Relaxed structures: InAl2As3

In InAl2As3, one In atom in 4 was replaced by Ga, Sn or Pb. All runs used one cell of 24 atoms, in which the atoms and the lattice relaxed.

InAl2As3 (Pmn21), relaxed in r2SCAN (our DFT code):
{"group": "Pmn2_1", "cell": {"a": 4.108, "b": 12.375, "c": 5.804}, "sites": [["Al", "2a", 0, 0.0787, 0.9969], ["Al", "2a", 0, 0.7605, 0.9996], ["As", "2a", 0, 0.236, 0.7371], ["As", "2a", 0, 0.5935, 0.7754], ["As", "2a", 0, 0.9188, 0.7402], ["In", "2a", 0, 0.4094, 0.0008]]}

InAl2As3 (Pmn21), relaxed in HSE12s (VASP):
{"group": "Pmn2_1", "cell": {"a": 4.096, "b": 12.335, "c": 5.786}, "sites": [["Al", "2a", 0, 0.0787, 0.9968], ["Al", "2a", 0, 0.7604, 0.9996], ["As", "2a", 0, 0.2361, 0.7373], ["As", "2a", 0, 0.5934, 0.7751], ["As", "2a", 0, 0.9188, 0.7402], ["In", "2a", 0, 0.4095, 0.001]]}

Ga substituting for In in InAl2As3 (Pmn21), 1 in 4, relaxed in r2SCAN (our DFT code):
24
Lattice="-4.0863 -0.0006 -5.7714 4.0863 -0.0006 -5.7714 0 -12.2854 -0.0012" pbc="T T T"
Al -0.001 -11.317 -11.533
Al 0.001 -2.983 -11.539
As 0.095 -4.993 -10.149
As -0.007 -1.012 -10.058
As -0.005 -9.368 -10.04
Al -2.043 -0.976 -8.644
Al 2.043 -1.017 -8.643
As -2.043 -7.296 -7.355
As 2.043 -7.162 -7.406
As -2.043 -11.292 -7.164
As 2.043 -11.289 -7.181
As 2.043 -3.035 -7.187
As -2.043 -2.906 -7.136
Al 0.001 -11.317 -5.762
In 0.006 -7.21 -5.775
In 4.081 -7.21 -5.775
Al -0.001 -2.983 -5.768
As -0.095 -4.992 -4.377
As 0.005 -9.368 -4.269
As 0.007 -1.012 -4.286
Al -2.043 -9.29 -2.89
Al 2.043 -9.341 -2.89
Ga -2.043 -5.035 -2.899
In 2.043 -5.037 -2.888

Ga substituting for In in InAl2As3 (Pmn21), 1 in 4, relaxed in PBEsol (our DFT code):
24
Lattice="-4.0818 -0.0005 -5.7616 4.0818 -0.0005 -5.7616 0 -12.2643 -0.0011" pbc="T T T"
Al -0.002 -11.299 -11.514
Al 0 -2.98 -11.52
As 0.095 -4.99 -10.13
As -0.004 -9.349 -10.025
As -0.007 -1.011 -10.04
Al -2.041 -0.972 -8.631
Al 2.041 -1.016 -8.629
As 2.041 -7.147 -7.389
As -2.041 -7.275 -7.341
As -2.041 -11.27 -7.151
As 2.041 -11.269 -7.169
As 2.041 -3.034 -7.176
As -2.041 -2.903 -7.125
Al 0.002 -11.298 -5.753
In 0.005 -7.199 -5.766
In 4.077 -7.199 -5.766
Al 0 -2.98 -5.759
As -0.095 -4.989 -4.369
As 0.004 -9.348 -4.263
As 0.007 -1.011 -4.278
Al -2.041 -9.272 -2.883
Al 2.041 -9.322 -2.886
Ga -2.041 -5.028 -2.892
In 2.041 -5.025 -2.887

Ga substituting for In in InAl2As3 (Pmn21), 1 in 4, relaxed in HSE06 (our DFT code):
24
Lattice="-4.0899 -0.0005 -5.7759 4.0899 -0.0005 -5.7759 0 -12.2945 -0.001" pbc="T T T"
Al -0.002 -11.325 -11.541
Al 0.001 -2.985 -11.548
As 0.091 -4.999 -10.158
As -0.007 -1.012 -10.065
As -0.005 -9.373 -10.05
Al -2.045 -0.976 -8.65
Al 2.045 -1.017 -8.649
As -2.045 -7.297 -7.359
As 2.045 -7.171 -7.407
As -2.045 -11.299 -7.169
As 2.045 -11.297 -7.186
As 2.045 -3.036 -7.193
As -2.045 -2.91 -7.143
Al 0.002 -11.325 -5.765
In 0.005 -7.217 -5.781
In 4.085 -7.217 -5.781
Al -0.001 -2.985 -5.772
As -0.091 -4.998 -4.382
As 0.005 -9.372 -4.274
As 0.007 -1.012 -4.289
Al -2.045 -9.298 -2.891
Al 2.045 -9.346 -2.892
Ga -2.045 -5.041 -2.901
In 2.045 -5.04 -2.892

Ga substituting for In in InAl2As3 (Pmn21), 1 in 4, relaxed in HSE12s (VASP):
24
Lattice="-4.075 -0.0005 -5.7548 4.075 -0.0005 -5.7548 0 -12.2514 -0.0011" pbc="T T T"
Al -0.002 -11.286 -11.499
Al 0.001 -2.974 -11.506
As 0.091 -4.979 -10.122
As -0.005 -9.341 -10.013
As -0.007 -1.009 -10.028
Al -2.037 -0.972 -8.618
Al 2.037 -1.013 -8.618
As 2.037 -7.148 -7.381
As -2.037 -7.274 -7.333
As 2.037 -11.258 -7.159
As 2.037 -3.024 -7.166
As -2.037 -11.26 -7.143
As -2.037 -2.899 -7.117
In 0.005 -7.191 -5.759
In 4.07 -7.191 -5.759
Al -0.001 -2.973 -5.751
Al 0.002 -11.285 -5.744
As -0.091 -4.979 -4.367
As 0.005 -9.341 -4.258
As 0.007 -1.008 -4.274
Al -2.037 -9.266 -2.88
Al 2.037 -9.315 -2.881
Ga -2.037 -5.023 -2.89
In 2.037 -5.022 -2.881

Sn substituting for In in InAl2As3 (Pmn21), 1 in 4, relaxed in r2SCAN (our DFT code):
24
Lattice="-4.1004 -0.001 -5.7861 4.1004 -0.001 -5.7861 0 -12.5442 -0.0022" pbc="T T T"
Al 0.002 -11.56 -11.555
As 0.006 -5.096 -10.311
As 0.007 -9.6 -10.057
As 0.007 -1.004 -10.07
Al 2.05 -9.611 -8.669
Al -2.05 -0.975 -8.668
Al 2.05 -0.946 -8.66
Sn 2.05 -5.147 -8.604
As 2.05 -7.564 -7.371
As -2.05 -7.443 -7.412
As -2.05 -11.526 -7.188
As 2.05 -11.544 -7.162
As -2.05 -2.952 -7.18
As 2.05 -2.844 -7.134
Al -0.002 -11.559 -5.769
In -4.084 -7.436 -5.787
In -0.017 -7.436 -5.787
Al -4.086 -2.97 -5.778
Al -0.014 -2.97 -5.778
As -0.006 -5.095 -4.525
As -0.007 -9.599 -4.271
As -0.007 -1.003 -4.283
Al 2.05 -9.547 -2.9
In 2.05 -5.13 -2.903

Sn substituting for In in InAl2As3 (Pmn21), 1 in 4, relaxed in PBEsol (our DFT code):
24
Lattice="-4.097 -0.0001 -5.7852 4.097 -0.0001 -5.7852 0 -12.4739 -0.0002" pbc="T T T"
Al 0.002 -11.495 -11.556
As -0.008 -5.073 -10.297
As 0.002 -9.539 -10.056
As 0.001 -1.001 -10.068
In -2.049 -5.102 -8.662
Al -2.049 -0.966 -8.665
Al 2.049 -0.943 -8.669
Sn 2.049 -5.115 -8.631
As 2.049 -7.478 -7.365
As -2.049 -7.402 -7.399
As -2.049 -11.459 -7.18
As 2.049 -11.471 -7.162
As -2.049 -2.934 -7.175
As 2.049 -2.867 -7.144
Al -0.002 -11.495 -5.771
In -4.077 -7.392 -5.782
In -0.02 -7.392 -5.782
Al -4.08 -2.96 -5.778
Al -0.017 -2.96 -5.778
As 0.008 -5.073 -4.512
As -0.002 -9.539 -4.271
As -0.001 -1.001 -4.283
Al -2.049 -9.539 -2.892
Al 2.049 -9.495 -2.895

Sn substituting for In in InAl2As3 (Pmn21), 1 in 4, relaxed in HSE06 (VASP):
24
Lattice="-4.0994 -0.0006 -5.7846 4.0994 -0.0006 -5.7846 0 -12.5301 -0.0013" pbc="T T T"
Al 0.002 -11.546 -11.55
As 0.008 -5.092 -10.302
As 0.007 -9.585 -10.055
As 0.007 -1.004 -10.066
Al 2.05 -9.596 -8.665
Al -2.05 -0.974 -8.665
Al 2.05 -0.944 -8.656
Sn 2.05 -5.14 -8.604
As 2.05 -7.543 -7.37
As -2.05 -7.433 -7.406
As -2.05 -11.512 -7.185
As 2.05 -11.529 -7.159
As -2.05 -2.952 -7.18
As 2.05 -2.852 -7.14
Al -0.002 -11.546 -5.766
In -4.083 -7.427 -5.787
In -0.016 -7.427 -5.787
Al -4.085 -2.968 -5.777
Al -0.015 -2.968 -5.777
As -0.008 -5.091 -4.518
As -0.007 -9.585 -4.271
As -0.007 -1.003 -4.282
Al 2.05 -9.535 -2.899
In 2.05 -5.126 -2.902

Pb substituting for In in InAl2As3 (Pmn21), 1 in 4, relaxed in r2SCAN (our DFT code):
24
Lattice="-4.1108 -0.0016 -5.8216 4.1108 -0.0016 -5.8216 0 -12.5337 -0.0034" pbc="T T T"
Al 0.005 -11.551 -11.624
As -0.04 -5.096 -10.426
As 0.009 -9.599 -10.112
As 0.011 -1 -10.124
Al 2.055 -9.623 -8.729
Al -2.055 -0.976 -8.718
Al 2.055 -0.927 -8.716
Pb 2.055 -5.142 -8.642
As -2.055 -7.433 -7.461
As 2.055 -7.634 -7.374
As -2.055 -11.516 -7.231
As 2.055 -11.532 -7.193
As -2.055 -2.952 -7.228
As 2.055 -2.762 -7.137
Al -0.005 -11.55 -5.802
In -4.09 -7.443 -5.829
In -0.021 -7.443 -5.829
Al -4.098 -2.959 -5.818
Al -0.013 -2.959 -5.818
As 0.04 -5.095 -4.605
As -0.009 -9.598 -4.291
As -0.011 -0.999 -4.303
Al 2.055 -9.537 -2.915
In 2.055 -5.123 -2.944

Pb substituting for In in InAl2As3 (Pmn21), 1 in 4, relaxed in PBEsol (our DFT code):
24
Lattice="-4.1059 -0.0006 -5.8116 4.1059 -0.0006 -5.8116 0 -12.4969 -0.0013" pbc="T T T"
Al 0.007 -11.517 -11.602
As -0.038 -5.087 -10.402
As 0.009 -9.565 -10.095
As 0.01 -0.998 -10.106
Al 2.053 -9.594 -8.713
Al -2.053 -0.972 -8.705
Al 2.053 -0.919 -8.705
Pb 2.053 -5.122 -8.626
As 2.053 -7.597 -7.362
As -2.053 -7.403 -7.444
As -2.053 -11.479 -7.216
As 2.053 -11.497 -7.172
As -2.053 -2.948 -7.218
As 2.053 -2.759 -7.128
Al -0.007 -11.516 -5.791
In -4.085 -7.42 -5.818
In -0.021 -7.42 -5.818
Al -4.091 -2.954 -5.808
Al -0.014 -2.954 -5.808
As 0.038 -5.086 -4.59
As -0.009 -9.564 -4.283
As -0.01 -0.997 -4.295
Al 2.053 -9.505 -2.91
In 2.053 -5.108 -2.939

Pb substituting for In in InAl2As3 (Pmn21), 1 in 4, relaxed in HSE06 (our DFT code):
24
Lattice="-4.1156 -0.0009 -5.828 4.1156 -0.0009 -5.828 0 -12.5244 -0.0019" pbc="T T T"
Al 0.004 -11.542 -11.634
As -0.048 -5.095 -10.431
As 0.008 -9.586 -10.123
As 0.009 -1 -10.134
Al 2.058 -9.609 -8.738
Pb 2.058 -5.134 -8.67
Al -2.058 -0.976 -8.725
Al 2.058 -0.926 -8.726
As -2.058 -7.426 -7.458
As 2.058 -7.609 -7.388
As -2.058 -11.507 -7.234
As 2.058 -11.521 -7.199
As -2.058 -2.954 -7.233
As 2.058 -2.773 -7.154
Al -0.004 -11.541 -5.806
In -4.1 -7.436 -5.836
In -0.016 -7.436 -5.836
Al -4.106 -2.959 -5.824
Al -0.01 -2.959 -5.824
As 0.048 -5.094 -4.603
As -0.008 -9.586 -4.295
As -0.009 -0.999 -4.306
Al 2.058 -9.529 -2.915
In 2.058 -5.122 -2.939
